Relaxed structures: ReSSe

In ReSSe, every Re atom was replaced by Sn, Hf or W. Each began in the structure of ReSSe, and the atoms and the lattice relaxed within its symmetry.

SnSSe (R3m), unstable to distortion according to a learned potential, relaxed in PBE+D3(BJ) (GPAW):
{"group": "R3m", "cell": {"a": 3.701, "c": 17.352}, "sites": [["S", "3a", 0, 0, 0.4281], ["Se", "3a", 0, 0, 0.2358], ["Sn", "3a", 0, 0, 0.0021]]}

HfSSe (R3m), relaxed in PBE+D3(BJ) (GPAW):
{"group": "R3m", "cell": {"a": 3.571, "c": 18.654}, "sites": [["Hf", "3a", 0, 0, 0.9963], ["S", "3a", 0, 0, 0.5818], ["Se", "3a", 0, 0, 0.7559]]}

HfSSe (R3m), held on the lattice of ReSSe, relaxed in PBE+D3(BJ) (GPAW):
{"group": "R3m", "cell": {"a": 3.126, "c": 19.138}, "sites": [["Hf", "3a", 0, 0, 0.0054], ["S", "3a", 0, 0, 0.4254], ["Se", "3a", 0, 0, 0.2352]]}
